Crystal record: Ag3Au2In (P-6m2)

This crystal was modelled from Ag3Cu2In (P-6m2; itself made from Cu by substitution) by replacing Cu by Au.

VASP relaxed the cell in PBEsol, with PBE PAW potentials (Ag, In_d, Au), a 500 eV cutoff, Gaussian smearing of 0.1 eV. A copy was also relaxed with the machine-learned potential PET-OMat-S.

Computing times, on virtual CPUs of a shared Intel Xeon server
Method | k-points | One run
PBEsol (VASP) | 15×15×3 | 97 s on 1 CPU
PET-OMat-S | n/a | under 1 s on 1 CPU
One run is the wall time to compute the 6-atom cell from scratch, at fixed geometry with those k-points, plus any analysis of its bands, orbitals and charges, which differs between methods.

The density of states is a broadened average over interpolated bands, and can be 20% or more from the value at the Fermi level itself.

The crystal is hexagonal (P-6m2). Its primitive cell in POSCAR format:
Ag3Au2In
1.0
2.949 0 0
-1.4745 2.5539 0
0 0 14.0815
Au Ag In
2 3 1
Direct
0.3333 0.6667 0.6735
0.3333 0.6667 0.3265
0.6667 0.3333 0.8379
0.3333 0.6667 0
0.6667 0.3333 0.1621
0.6667 0.3333 0.5

Property | Method and value
Formation energy (eV/atom) | PBEsol gives 0.002, PET-OMat-S gives −0.006
Volume per atom (Å³) | PBEsol gives 17.68, PET-OMat-S gives 19.03
Density of states at E_F (states/eV per atom) | PBEsol gives 0.26

It has no band gap in PBEsol.

At 0 K, PET-OMat-S finds almost no stiffness against one strain.